Tetragonal Mg4S2TeSe from first principles

This crystal was derived from Cd2STe (P-4m2; itself made from CdTe by substitution) by making a 2 + 2 superlattice of Te and Se (001) planes, then replacing Cd by Mg.

The geometry is from PBEsol (VASP, 450 eV cutoff) under symmetry constraints. Values from the machine-learned potential PET-OMat-S follow a separate relaxation.

Computing times, on virtual CPUs of a shared server
Method | k-points | One run
PBEsol (VASP) | 6×6×1 | 2.8 min on 1 CPU
PET-OMat-S | n/a | under 1 s on 1 CPU
One run is the wall time to compute the 16-atom cell from scratch, at fixed geometry with those k-points, plus any analysis of its bands, orbitals and charges, which differs between methods.

Spin-orbit coupling is left out of the properties listed below, though the crystal holds Te. The formation energy's elemental references include the S8 molecule.

Band gap (eV): PBEsol gives 1.53
Formation energy (eV/atom): PBEsol gives −1.185, PET-OMat-S gives −1.211
Volume per atom (Å³): PBEsol gives 25.84, PET-OMat-S gives 26.59
Bulk modulus (GPa): PET-OMat-S gives 45
Harmonic-mean electron mass (m_e): PBEsol gives 0.247
Harmonic-mean hole mass (m_e): PBEsol gives 0.66

In PBEsol the gap is indirect; the valence edge is mainly Te p.

At 0 K, PET-OMat-S finds no imaginary vibration in a supercell of 64 atoms.

data_Mg4S2TeSe
_symmetry_space_group_name_H-M 'P-4m2'
_symmetry_Int_Tables_number 115
_cell_length_a 4.204
_cell_length_b 4.204
_cell_length_c 23.391
_cell_angle_alpha 90
_cell_angle_beta 90
_cell_angle_gamma 90
loop_
_atom_site_label
_atom_site_fract_x
_atom_site_fract_y
_atom_site_fract_z
S1 0.5 0.5 0
S2 0.5 0.5 0.2373
S3 0.5 0.5 0.5
Mg1 0.5 0 0.0559
Mg2 0.5 0 0.2938
Mg3 0 0.5 0.4434
Mg4 0 0.5 0.1813
Se1 0 0 0.1186
Te1 0 0 0.3686